Relaxed structures: MgMoN2

In MgMoN2, one Mo atom in 8 was replaced by Fe or W. All runs used one cell of 32 atoms, in which the atoms and the lattice relaxed.

MgMoN2 (P63/mmc), relaxed in r2SCAN+rVV10 (our DFT code):
{"group": "P6_3/mmc", "cell": {"a": 2.904, "c": 10.506}, "sites": [["Mg", "2a", 0, 0, 0], ["Mo", "2d", "1/3", "2/3", 0.75], ["N", "4f", "1/3", "2/3", 0.1273]]}

Fe substituting for Mo in MgMoN2 (P63/mmc), 1 in 8, spin-polarized, relaxed in r2SCAN (our DFT code):
{"group": "P-6m2", "cell": {"a": 5.827, "c": 10.492}, "sites": [["Fe", "1a", 0, 0, 0], ["Mg", "2h", "1/3", "2/3", 0.2522], ["Mg", "6n", 0.3316, 0.1658, 0.2477], ["Mo", "1f", "2/3", "1/3", 0.5], ["Mo", "3j", 0.0085, 0.5042, 0], ["Mo", "3k", 0.1666, 0.3331, 0.5], ["N", "2g", 0, 0, 0.377], ["N", "2i", "2/3", "1/3", 0.1206], ["N", "6n", 0.171, 0.342, 0.1224], ["N", "6n", 0.5005, 0.0011, 0.3776]]}

Fe substituting for Mo in MgMoN2 (P63/mmc), 1 in 8, spin-polarized, relaxed in PBEsol (our DFT code):
{"group": "P-6m2", "cell": {"a": 5.788, "c": 10.472}, "sites": [["Fe", "1a", 0, 0, 0], ["Mg", "2h", "1/3", "2/3", 0.2514], ["Mg", "6n", 0.3317, 0.1658, 0.2479], ["Mo", "1f", "2/3", "1/3", 0.5], ["Mo", "3j", 0.0032, 0.5016, 0], ["Mo", "3k", 0.1666, 0.3332, 0.5], ["N", "2g", 0, 0, 0.3776], ["N", "2i", "2/3", "1/3", 0.121], ["N", "6n", 0.167, 0.3341, 0.1197], ["N", "6n", 0.5003, 0.0005, 0.3777]]}

Fe substituting for Mo in MgMoN2 (P63/mmc), 1 in 8, spin-polarized, relaxed in r2SCAN+rVV10 (our DFT code):
{"group": "P-6m2", "cell": {"a": 5.816, "c": 10.474}, "sites": [["Fe", "1a", 0, 0, 0], ["Mg", "2h", "1/3", "2/3", 0.2523], ["Mg", "6n", 0.3316, 0.1658, 0.2477], ["Mo", "1f", "2/3", "1/3", 0.5], ["Mo", "3j", 0.0084, 0.5042, 0], ["Mo", "3k", 0.1666, 0.3331, 0.5], ["N", "2g", 0, 0, 0.3768], ["N", "2i", "2/3", "1/3", 0.1208], ["N", "6n", 0.171, 0.3421, 0.1226], ["N", "6n", 0.5006, 0.0011, 0.3774]]}

Fe substituting for Mo in MgMoN2 (P63/mmc), 1 in 8, spin-polarized, relaxed in r2SCAN-L (VASP):
{"group": "P-6m2", "cell": {"a": 5.832, "c": 10.484}, "sites": [["Fe", "1a", 0, 0, 0], ["Mg", "2h", "1/3", "2/3", 0.2526], ["Mg", "6n", 0.3314, 0.1657, 0.2473], ["Mo", "1f", "2/3", "1/3", 0.5], ["Mo", "3j", 0.0075, 0.5037, 0], ["Mo", "3k", 0.1665, 0.3331, 0.5], ["N", "2g", 0, 0, 0.3759], ["N", "2i", "2/3", "1/3", 0.1217], ["N", "6n", 0.1706, 0.3412, 0.1229], ["N", "6n", 0.5006, 0.0011, 0.3765]]}

W substituting for Mo in MgMoN2 (P63/mmc), 1 in 8, relaxed in r2SCAN (our DFT code):
{"group": "P-6m2", "cell": {"a": 5.819, "c": 10.531}, "sites": [["Mg", "2h", "1/3", "2/3", 0.249], ["Mg", "6n", 0.3335, 0.1667, 0.2505], ["Mo", "1f", "2/3", "1/3", 0.5], ["Mo", "3j", 0.5009, 0.0017, 0], ["Mo", "3k", 0.1667, 0.3334, 0.5], ["N", "2g", 0, 0, 0.3777], ["N", "2i", "2/3", "1/3", 0.1228], ["N", "6n", 0.0002, 0.5001, 0.3775], ["N", "6n", 0.1654, 0.3308, 0.1226], ["W", "1a", 0, 0, 0]]}

W substituting for Mo in MgMoN2 (P63/mmc), 1 in 8, relaxed in PBEsol (our DFT code):
{"group": "P-6m2", "cell": {"a": 5.798, "c": 10.514}, "sites": [["Mg", "2h", "1/3", "2/3", 0.2491], ["Mg", "6n", 0.3336, 0.1668, 0.2505], ["Mo", "1f", "2/3", "1/3", 0.5], ["Mo", "3j", 0.5007, 0.0015, 0], ["Mo", "3k", 0.1667, 0.3334, 0.5], ["N", "2g", 0, 0, 0.3783], ["N", "2i", "2/3", "1/3", 0.1221], ["N", "6n", 0.0002, 0.5001, 0.3782], ["N", "6n", 0.1656, 0.3313, 0.122], ["W", "1a", 0, 0, 0]]}

W substituting for Mo in MgMoN2 (P63/mmc), 1 in 8, relaxed in r2SCAN+rVV10 (our DFT code):
{"group": "P-6m2", "cell": {"a": 5.809, "c": 10.51}, "sites": [["Mg", "2h", "1/3", "2/3", 0.249], ["Mg", "6n", 0.3335, 0.1667, 0.2505], ["Mo", "1f", "2/3", "1/3", 0.5], ["Mo", "3j", 0.5008, 0.0017, 0], ["Mo", "3k", 0.1667, 0.3334, 0.5], ["N", "2g", 0, 0, 0.3775], ["N", "2i", "2/3", "1/3", 0.123], ["N", "6n", 0.0002, 0.5001, 0.3773], ["N", "6n", 0.1654, 0.3308, 0.1228], ["W", "1a", 0, 0, 0]]}

W substituting for Mo in MgMoN2 (P63/mmc), 1 in 8, relaxed in r2SCAN-L (VASP):
{"group": "P-6m2", "cell": {"a": 5.832, "c": 10.528}, "sites": [["Mg", "2h", "1/3", "2/3", 0.2487], ["Mg", "6n", 0.3335, 0.1668, 0.2507], ["Mo", "1f", "2/3", "1/3", 0.5], ["Mo", "3j", 0.5009, 0.0017, 0], ["Mo", "3k", 0.1667, 0.3335, 0.5], ["N", "2g", 0, 0, 0.3768], ["N", "2i", "2/3", "1/3", 0.1238], ["N", "6n", 0.0003, 0.5002, 0.3766], ["N", "6n", 0.1655, 0.331, 0.1236], ["W", "1a", 0, 0, 0]]}
